Relaxed structures: BeNi

In BeNi, every Be atom was replaced by Mg, Al or Ga. Each began in the structure of BeNi, and the atoms and the lattice relaxed within its symmetry.

BeNi (Pm-3m), relaxed in PBE (VASP):
{"group": "Pm-3m", "cell": {"a": 2.611}, "sites": [["Be", "1a", 0, 0, 0], ["Ni", "1b", 0.5, 0.5, 0.5]]}

BeNi (Pm-3m), relaxed in RPBE (GPAW):
{"group": "Pm-3m", "cell": {"a": 2.636}, "sites": [["Be", "1a", 0, 0, 0], ["Ni", "1b", 0.5, 0.5, 0.5]]}

MgNi (Pm-3m), relaxed in PBE (VASP):
{"group": "Pm-3m", "cell": {"a": 3.048}, "sites": [["Mg", "1a", 0, 0, 0], ["Ni", "1b", 0.5, 0.5, 0.5]]}

GaNi (Pm-3m), relaxed in PBE (VASP):
{"group": "Pm-3m", "cell": {"a": 2.918}, "sites": [["Ga", "1a", 0, 0, 0], ["Ni", "1b", 0.5, 0.5, 0.5]]}

GaNi (Pm-3m), relaxed in RPBE (GPAW):
{"group": "Pm-3m", "cell": {"a": 2.945}, "sites": [["Ga", "1a", 0, 0, 0], ["Ni", "1b", 0.5, 0.5, 0.5]]}
